Relaxed structures: CaTi3Bi4

In CaTi3Bi4, one Ca atom in 4 was replaced by Zr or W. All runs used one cell of 32 atoms, in which the atoms and the lattice relaxed.

CaTi3Bi4 (Fmmm), relaxed in r2SCAN+rVV10:
{"group": "Fmmm", "cell": {"a": 5.906, "b": 10.332, "c": 25.146}, "sites": [["Bi", "8h", 0, 0.1695, 0.5], ["Bi", "8i", 0, 0, 0.068], ["Bi", "16m", 0, 0.1606, 0.3147], ["Ca", "8i", 0, 0, 0.1951], ["Ti", "8i", 0, 0, 0.4092], ["Ti", "16j", 0.25, 0.25, 0.0938]]}

CaTi3Bi4 (Fmmm), relaxed in HSE12:
{"group": "Fmmm", "cell": {"a": 5.876, "b": 10.278, "c": 25.305}, "sites": [["Bi", "8h", 0, 0.1693, 0.5], ["Bi", "8i", 0, 0, 0.0669], ["Bi", "16m", 0, 0.1607, 0.3158], ["Ca", "8i", 0, 0, 0.1945], ["Ti", "8i", 0, 0, 0.4093], ["Ti", "16j", 0.25, 0.25, 0.0932]]}

Zr substituting for Ca in CaTi3Bi4 (Fmmm), 1 in 4, relaxed in r2SCAN:
32
Lattice="5.8847 0 0 -2.9423 -5.1738 0 0 0 -25.0499" pbc="T T T"
Bi 0 0 -23.41
Ti -1.471 -2.587 -22.778
Ti 1.471 -2.587 -22.778
Ti 2.942 0 -22.849
Bi 0 -3.512 -20.465
Bi 2.942 -1.662 -20.465
Ca 0 0 -20.197
Ca 2.942 0 -17.433
Bi 2.942 -3.517 -17.115
Bi 0 -1.656 -17.115
Ti -1.471 -2.587 -14.798
Ti 1.471 -2.587 -14.798
Ti 0 0 -14.725
Bi 2.942 0 -14.237
Bi 2.942 -3.42 -12.407
Bi 0 -1.754 -12.407
Bi 2.942 0 -10.654
Ti 0 0 -10.118
Ti -1.471 -2.587 -10.038
Ti 1.471 -2.587 -10.038
Bi 2.942 -3.537 -7.71
Bi 0 -1.637 -7.71
Zr 2.942 0 -7.632
Ca 0 0 -4.924
Bi 0 -3.55 -4.793
Bi 2.942 -1.623 -4.793
Ti -1.471 -2.587 -2.488
Ti 1.471 -2.587 -2.488
Ti 2.942 0 -2.392
Bi 0 0 -1.788
Bi 0 -3.419 -0.103
Bi 2.942 -1.755 -0.103

Zr substituting for Ca in CaTi3Bi4 (Fmmm), 1 in 4, relaxed in PBEsol:
32
Lattice="5.8152 0 0 -2.9076 -5.1077 0 0 0 -24.771" pbc="T T T"
Bi 0 0 -23.148
Ti 2.908 0 -22.567
Ti -1.454 -2.554 -22.503
Ti 1.454 -2.554 -22.503
Bi 0 -3.454 -20.189
Bi 2.908 -1.654 -20.189
Ca 0 0 -19.968
Ca 2.908 0 -17.225
Bi 2.908 -3.457 -16.968
Bi 0 -1.651 -16.968
Ti -1.454 -2.554 -14.651
Ti 1.454 -2.554 -14.651
Ti 0 0 -14.587
Bi 2.908 0 -14.062
Bi 2.908 -3.38 -12.279
Bi 0 -1.728 -12.279
Bi 2.908 0 -10.595
Ti 0 0 -9.993
Ti -1.454 -2.554 -9.919
Ti 1.454 -2.554 -9.919
Bi 2.908 -3.484 -7.599
Bi 0 -1.624 -7.599
Zr 2.908 0 -7.579
Bi 0 -3.496 -4.771
Bi 2.908 -1.612 -4.771
Ca 0 0 -4.847
Ti -1.454 -2.554 -2.465
Ti 1.454 -2.554 -2.465
Ti 2.908 0 -2.375
Bi 0 0 -1.744
Bi 0 -3.379 -0.093
Bi 2.908 -1.729 -0.093

Zr substituting for Ca in CaTi3Bi4 (Fmmm), 1 in 4, relaxed in r2SCAN+rVV10:
32
Lattice="5.8561 0 0 -2.928 -5.1477 0 0 0 -24.8991" pbc="T T T"
Bi 0 0 -23.265
Ti 2.928 0 -22.697
Ti -1.464 -2.574 -22.628
Ti 1.464 -2.574 -22.628
Bi 0 -3.492 -20.317
Bi 2.928 -1.655 -20.317
Ca 0 0 -20.064
Ca 2.928 0 -17.329
Bi 2.928 -3.497 -17.034
Bi 0 -1.651 -17.034
Ti -1.464 -2.574 -14.72
Ti 1.464 -2.574 -14.72
Ti 0 0 -14.649
Bi 2.928 0 -14.146
Bi 2.928 -3.403 -12.339
Bi 0 -1.745 -12.339
Bi 2.928 0 -10.616
Ti 0 0 -10.056
Ti -1.464 -2.574 -9.977
Ti 1.464 -2.574 -9.977
Bi 2.928 -3.517 -7.655
Bi 0 -1.63 -7.655
Zr 2.928 0 -7.595
Ca 0 0 -4.89
Bi 0 -3.53 -4.776
Bi 2.928 -1.618 -4.776
Ti -1.464 -2.574 -2.474
Ti 1.464 -2.574 -2.474
Ti 2.928 0 -2.381
Bi 0 0 -1.768
Bi 0 -3.402 -0.096
Bi 2.928 -1.745 -0.096

Zr substituting for Ca in CaTi3Bi4 (Fmmm), 1 in 4, relaxed in HSE06:
32
Lattice="5.8407 0 0 -2.9204 -5.1303 0 0 0 -25.0149" pbc="T T T"
Bi 0 0 -23.407
Ti -1.46 -2.565 -22.751
Ti 1.46 -2.565 -22.751
Ti 2.92 0 -22.813
Bi 0 -3.476 -20.438
Bi 2.92 -1.654 -20.438
Ca 0 0 -20.178
Ca 2.92 0 -17.401
Bi 2.92 -3.481 -17.083
Bi 0 -1.649 -17.083
Ti -1.46 -2.565 -14.766
Ti 1.46 -2.565 -14.766
Ti 0 0 -14.704
Bi 2.92 0 -14.187
Bi 2.92 -3.394 -12.379
Bi 0 -1.736 -12.379
Bi 2.92 0 -10.657
Ti 0 0 -10.09
Ti -1.46 -2.565 -10.017
Ti 1.46 -2.565 -10.017
Bi 2.92 -3.505 -7.696
Bi 0 -1.625 -7.696
Zr 2.92 0 -7.633
Ca 0 0 -4.917
Bi 0 -3.516 -4.799
Bi 2.92 -1.615 -4.799
Ti -1.46 -2.565 -2.492
Ti 1.46 -2.565 -2.492
Ti 2.92 0 -2.405
Bi 0 0 -1.774
Bi 0 -3.392 -0.109
Bi 2.92 -1.739 -0.109

Zr substituting for Ca in CaTi3Bi4 (Fmmm), 1 in 4, relaxed in HSE12:
32
Lattice="5.828 0 0 -2.914 -5.1196 0 0 0 -24.9971" pbc="T T T"
Bi 0 0 -23.396
Ti 2.914 0 -22.799
Ti -1.457 -2.56 -22.737
Ti 1.457 -2.56 -22.737
Bi 0 -3.471 -20.429
Bi 2.914 -1.649 -20.429
Ca 0 0 -20.167
Ca 2.914 0 -17.39
Bi 2.914 -3.476 -17.064
Bi 0 -1.643 -17.064
Ti -1.457 -2.56 -14.751
Ti 1.457 -2.56 -14.751
Ti 0 0 -14.69
Bi 2.914 0 -14.175
Bi 2.914 -3.387 -12.367
Bi 0 -1.733 -12.367
Bi 2.914 0 -10.646
Ti 0 0 -10.081
Ti -1.457 -2.56 -10.009
Ti 1.457 -2.56 -10.009
Bi 2.914 -3.499 -7.693
Bi 0 -1.621 -7.693
Zr 2.914 0 -7.627
Ca 0 0 -4.918
Bi 0 -3.509 -4.793
Bi 2.914 -1.61 -4.793
Ti -1.457 -2.56 -2.491
Ti 1.457 -2.56 -2.491
Ti 2.914 0 -2.404
Bi 0 0 -1.775
Bi 0 -3.384 -0.11
Bi 2.914 -1.736 -0.11

W substituting for Ca in CaTi3Bi4 (Fmmm), 1 in 4, relaxed in r2SCAN:
32
Lattice="5.929 0.0289 -0.0121 -2.9898 -5.1876 -0.0024 0.0532 -0.0429 -25.4981" pbc="T T T"
Bi 0.042 -3.424 -25.447
Bi 3.01 -1.73 -25.448
Bi 2.999 -5.159 -23.738
Ti 0.035 -5.173 -23.148
Ti 1.529 -2.581 -23.082
Ti 4.495 -2.567 -23.086
Bi 0.053 -3.512 -20.769
Bi 3.015 -1.657 -20.773
Ca -2.925 -5.192 -20.514
Ca 0.042 -5.18 -17.771
Bi 3.02 -3.507 -17.424
Bi 0.051 -1.665 -17.412
Ti -1.417 -2.594 -15.094
Ti 1.543 -2.608 -15.101
Ti -2.936 -5.192 -15.021
Bi 0.031 -5.188 -14.584
Bi 3.035 -3.395 -12.717
Bi 0.081 -1.765 -12.702
Bi 0.198 -5.107 -11.235
Ti -1.502 -2.684 -10.296
Ti 0.184 -0.044 -10.336
Ti 1.526 -2.537 -10.226
W 2.124 -0.555 -8.776
Bi 2.875 -3.618 -7.935
Bi -0.254 -1.765 -7.904
Ca 2.94 -5.123 -4.951
Bi -0.012 -3.453 -4.63
Bi 2.94 -1.609 -4.65
Ti -0.027 -5.128 -2.262
Ti 1.469 -2.528 -2.305
Ti 4.429 -2.514 -2.316
Bi 2.938 -5.11 -1.715

W substituting for Ca in CaTi3Bi4 (Fmmm), 1 in 4, relaxed in PBEsol (doubtful: a reported test of magnetic order or of stability may not show what is said of it):
32
Lattice="5.8422 0.0253 -0.0098 -2.9433 -5.1154 -0.0043 0.0435 -0.0463 -25.1496" pbc="T T T"
Bi 0.039 -3.385 -25.123
Bi 2.963 -1.709 -25.123
Bi 2.953 -5.095 -23.435
Ti 0.032 -5.107 -22.827
Ti 1.503 -2.551 -22.767
Ti 4.426 -2.539 -22.771
Bi 0.048 -3.455 -20.454
Bi 2.967 -1.654 -20.457
Ca -2.886 -5.126 -20.242
Ca 0.033 -5.113 -17.528
Bi 2.964 -3.448 -17.224
Bi 0.042 -1.661 -17.215
Ti -1.406 -2.561 -14.893
Ti 1.506 -2.576 -14.897
Ti -2.904 -5.125 -14.831
Bi 0.019 -5.122 -14.381
Bi 2.978 -3.363 -12.524
Bi 0.067 -1.735 -12.507
Bi 0.181 -5.045 -11.08
Ti -1.497 -2.649 -10.114
Ti 0.183 -0.04 -10.145
Ti 1.506 -2.489 -10.05
W 2.143 -0.53 -8.572
Bi 2.796 -3.566 -7.748
Bi -0.27 -1.753 -7.73
Ca 2.913 -5.062 -4.863
Bi 2.905 -1.591 -4.677
Bi -0.001 -3.409 -4.648
Ti -0.018 -5.059 -2.282
Ti 1.456 -2.493 -2.322
Ti 4.37 -2.482 -2.331
Bi 2.903 -5.042 -1.688

W substituting for Ca in CaTi3Bi4 (Fmmm), 1 in 4, relaxed in r2SCAN+rVV10:
32
Lattice="5.8914 0.0296 -0.0161 -2.9716 -5.1627 -0.0016 0.0707 -0.049 -25.2749" pbc="T T T"
Bi 0.048 -3.407 -25.242
Bi 3 -1.722 -25.245
Bi 2.988 -5.134 -23.545
Ti 0.043 -5.15 -22.948
Ti 1.529 -2.569 -22.883
Ti 4.476 -2.555 -22.89
Bi 0.064 -3.495 -20.572
Bi 3.007 -1.652 -20.578
Ca -2.895 -5.172 -20.327
Ca 0.055 -5.158 -17.615
Bi 3.015 -3.492 -17.293
Bi 0.065 -1.664 -17.278
Ti -1.392 -2.589 -14.961
Ti 1.549 -2.6 -14.972
Ti -2.9 -5.173 -14.89
Bi 0.049 -5.169 -14.443
Bi 3.031 -3.389 -12.595
Bi 0.1 -1.761 -12.579
Bi 0.212 -5.093 -11.115
Ti -1.472 -2.677 -10.185
Ti 0.208 -0.053 -10.22
Ti 1.537 -2.533 -10.116
W 2.155 -0.569 -8.641
Bi 2.867 -3.611 -7.83
Bi -0.247 -1.765 -7.798
Ca 2.91 -5.099 -4.912
Bi 2.908 -1.589 -4.67
Bi -0.021 -3.438 -4.639
Ti -0.039 -5.098 -2.274
Ti 1.449 -2.508 -2.321
Ti 4.389 -2.495 -2.335
Bi 2.908 -5.078 -1.708

W substituting for Ca in CaTi3Bi4 (Fmmm), 1 in 4, relaxed in HSE06:
32
Lattice="5.8792 0.0191 -0.0115 -2.9564 -5.142 -0.0007 0.0503 -0.0327 -25.4914" pbc="T T T"
Bi 0.041 -3.39 -25.439
Bi 2.984 -1.709 -25.441
Bi 2.977 -5.113 -23.761
Ti 0.038 -5.123 -23.134
Ti 1.516 -2.553 -23.077
Ti 4.456 -2.544 -23.082
Bi 0.051 -3.468 -20.765
Bi 2.99 -1.643 -20.769
Ca -2.896 -5.136 -20.525
Ca 0.051 -5.132 -17.767
Bi 2.999 -3.475 -17.414
Bi 0.055 -1.654 -17.4
Ti -1.402 -2.57 -15.083
Ti 1.539 -2.584 -15.09
Ti -2.899 -5.139 -15.019
Bi 0.043 -5.143 -14.558
Bi 3.021 -3.37 -12.707
Bi 0.089 -1.741 -12.699
Bi 0.2 -5.07 -11.249
Ti -1.484 -2.657 -10.293
Ti 0.179 -0.039 -10.323
Ti 1.521 -2.511 -10.229
W 2.117 -0.526 -8.779
Bi 2.83 -3.589 -7.928
Bi -0.243 -1.754 -7.9
Ca 2.926 -5.088 -4.938
Bi -0.01 -3.425 -4.626
Bi 2.92 -1.608 -4.645
Ti -0.021 -5.089 -2.264
Ti 1.458 -2.512 -2.303
Ti 4.394 -2.503 -2.312
Bi 2.919 -5.075 -1.69

W substituting for Ca in CaTi3Bi4 (Fmmm), 1 in 4, relaxed in HSE12:
32
Lattice="5.8668 0.0174 -0.0134 -2.9487 -5.1327 0.0009 0.0583 -0.0296 -25.4806" pbc="T T T"
Bi 0.047 -3.381 -25.424
Bi 2.983 -1.705 -25.428
Bi 2.978 -5.103 -23.753
Ti 0.046 -5.112 -23.124
Ti 1.52 -2.546 -23.067
Ti 4.453 -2.538 -23.072
Bi 0.058 -3.462 -20.76
Bi 2.992 -1.636 -20.764
Ca -2.882 -5.123 -20.517
Ca 0.06 -5.121 -17.76
Bi 3.001 -3.471 -17.402
Bi 0.062 -1.647 -17.386
Ti -1.393 -2.564 -15.074
Ti 1.545 -2.578 -15.083
Ti -2.883 -5.125 -15.009
Bi 0.052 -5.132 -14.547
Bi 3.024 -3.362 -12.703
Bi 0.099 -1.737 -12.698
Bi 0.208 -5.06 -11.246
Ti -1.47 -2.649 -10.295
Ti 0.182 -0.039 -10.326
Ti 1.524 -2.508 -10.233
W 2.118 -0.522 -8.782
Bi 2.829 -3.584 -7.935
Bi -0.237 -1.746 -7.905
Ca 2.916 -5.08 -4.938
Bi -0.014 -3.422 -4.614
Bi 2.909 -1.606 -4.633
Ti -0.023 -5.081 -2.256
Ti 1.452 -2.509 -2.296
Ti 4.382 -2.501 -2.306
Bi 2.911 -5.069 -1.686
